Tetragonal Co4PtAl3 from first principles

This crystal was modelled from Co4NiAl3 (P4mm; itself made from Al by substitution) by replacing Ni by Pt.

PBEsol: plane-wave DFT (VASP), gave the structure
HSE06: hybrid DFT (VASP), at the PBEsol geometry
PET-OMat-S: machine-learned potential, relaxed for itself
MS1: meta-GGA DFT (VASP), at the PBEsol geometry

Computing times, on virtual CPUs of a shared Intel Xeon server
Method | k-points | One run
PBEsol (VASP) | 13×13×4 | not given
MS1 (VASP) | 13×13×4 | not given
r2SCAN (GPAW) | 13×13×4 | 14 min on 8 CPUs
HSE06 (VASP) | 10×10×4 | not given
PET-OMat-S | n/a | under 1 s on 1 CPU
PBEsol+DMFT (w2dynamics) | 16×16×4 | not given
One run is the wall time to compute the 8-atom cell from scratch, at fixed geometry with those k-points, plus any analysis of its bands, orbitals and charges, which differs between methods. HSE06 (VASP) takes its exact exchange from every second k-point along each axis. DMFT's k-points and times are for primitive cells, which can have fewer atoms, and one run covers its bands and all the iterations of its loop.

A machine-learned potential finds that this structure, once disturbed, distorts and gains at least 15 meV per atom. HSE06 tends to make a metal's bands too wide and its moments too large, so a GGA is often nearer to measurement. MS1 is a meta-GGA “made simple”, with one fitted parameter. The density of states is a broadened average over interpolated bands, and can be 20% or more from the value at the Fermi level itself. Bulk Co4PtAl3 was computed with parallel spins. At its relaxed geometry under PBEsol, the lower of two antiparallel starts ends within 15 meV per magnetic atom, so the true order is left open.

The crystal is tetragonal, P4mm (No. 99), with a = 2.981 Å, c = 11.059 Å. Its sites are Al 1a (0, 0, 0.4923), 1b (1/2, 1/2, 0.6472), 1b (1/2, 1/2, 0.8865); Co 1a (0, 0, 0.0036), 1b (1/2, 1/2, 0.1264), 1a (0, 0, 0.2210), 1a (0, 0, 0.7509); Pt 1b (1/2, 1/2, 0.3721).

Method | Formation energy (eV/atom) | Spin moment per atom (μB) | Volume per atom (Å³) | Density of states at E_F (states/eV per atom)
PBEsol | −0.310 | 0.61 | 12.28 | 0.61
HSE06 | n/a | 0.78 | n/a | 0.22
PET-OMat-S | −0.318 | n/a | 12.72 | n/a
MS1 | n/a | 0.71 | n/a | 0.51

It has no band gap in PBEsol, and the states at the Fermi level are mainly Co d. It has none in HSE06 either. The force field EAM has no result, as it relaxes the crystal to another structure. Dynamical mean-field theory (PBEsol+DMFT in w2dynamics; U = 7.3 eV and J = 0.88 eV on Co d) describes the paramagnet at 600 K. Such results depend on U and J. The paramagnet is a metal whose quasiparticles are damped, so its mass enhancement is rough. It has a mass enhancement of 3.2 and unscreened d moments of up to 1.2 μB.

At 0 K, PET-OMat-S finds it unstable against strain.